Relaxed structures: Mn3Co

In Mn3Co, every Mn atom was replaced by Cr, Cu or Hf. Each began in the structure of Mn3Co, and the atoms and the lattice relaxed within its symmetry.

Mn3Co (Pmmm), spin-polarized, relaxed in PBEsol (our DFT code) (doubtful):
{"group": "Pmmm", "cell": {"a": 2.451, "b": 3.449, "c": 4.918}, "sites": [["Co", "1c", 0, 0, 0.5], ["Mn", "1a", 0, 0, 0], ["Mn", "2t", 0.5, 0.5, 0.2519]]}

Cr3Co (Pmmm), unstable to distortion according to a learned potential, relaxed in r2SCAN (our DFT code):
{"group": "Pmmm", "cell": {"a": 2.4, "b": 3.634, "c": 5.091}, "sites": [["Co", "1c", 0, 0, 0.5], ["Cr", "1a", 0, 0, 0], ["Cr", "2t", 0.5, 0.5, 0.259]]}

Cr3Co (Pmmm), unstable to distortion according to a learned potential, relaxed in HSE06 (our DFT code):
{"group": "Pmmm", "cell": {"a": 2.366, "b": 3.609, "c": 5.11}, "sites": [["Co", "1c", 0, 0, 0.5], ["Cr", "1a", 0, 0, 0], ["Cr", "2t", 0.5, 0.5, 0.2608]]}

Cu3Co (Pmmm), spin-polarized, relaxed in PBEsol (our DFT code):
{"group": "Pmmm", "cell": {"a": 2.454, "b": 3.596, "c": 5.028}, "sites": [["Co", "1c", 0, 0, 0.5], ["Cu", "1a", 0, 0, 0], ["Cu", "2t", 0.5, 0.5, 0.2533]]}

Cu3Co (Pmmm), spin-polarized, relaxed in rVV10 (VASP):
{"group": "Pmmm", "cell": {"a": 2.511, "b": 3.681, "c": 5.151}, "sites": [["Co", "1c", 0, 0, 0.5], ["Cu", "1a", 0, 0, 0], ["Cu", "2t", 0.5, 0.5, 0.2537]]}

Cu3Co (Pmmm), spin-polarized, relaxed in r2SCAN (our DFT code):
{"group": "Pmmm", "cell": {"a": 2.489, "b": 3.599, "c": 5.108}, "sites": [["Co", "1c", 0, 0, 0.5], ["Cu", "1a", 0, 0, 0], ["Cu", "2t", 0.5, 0.5, 0.2519]]}

Cu3Co (Pmmm), spin-polarized, relaxed in r2SCAN-L (VASP):
{"group": "Pmmm", "cell": {"a": 2.496, "b": 3.632, "c": 5.116}, "sites": [["Co", "1c", 0, 0, 0.5], ["Cu", "1a", 0, 0, 0], ["Cu", "2t", 0.5, 0.5, 0.2527]]}

Cu3Co (Pmmm), spin-polarized, relaxed in HSE06 (our DFT code):
{"group": "Pmmm", "cell": {"a": 2.577, "b": 3.659, "c": 5.125}, "sites": [["Co", "1c", 0, 0, 0.5], ["Cu", "1a", 0, 0, 0], ["Cu", "2t", 0.5, 0.5, 0.2494]]}

Hf3Co (P4/mmm), relaxed in PBEsol (our DFT code):
{"group": "P4/mmm", "cell": {"a": 3.161, "c": 7.245}, "sites": [["Co", "1b", 0, 0, 0.5], ["Hf", "1a", 0, 0, 0], ["Hf", "2h", 0.5, 0.5, 0.2897]]}

Hf3Co (P4/mmm), relaxed in r2SCAN (our DFT code):
{"group": "P4/mmm", "cell": {"a": 3.184, "c": 7.348}, "sites": [["Co", "1b", 0, 0, 0.5], ["Hf", "1a", 0, 0, 0], ["Hf", "2h", 0.5, 0.5, 0.2904]]}

Hf3Co (P4/mmm), relaxed in HSE06 (our DFT code):
{"group": "P4/mmm", "cell": {"a": 3.186, "c": 7.429}, "sites": [["Co", "1b", 0, 0, 0.5], ["Hf", "1a", 0, 0, 0], ["Hf", "2h", 0.5, 0.5, 0.2903]]}
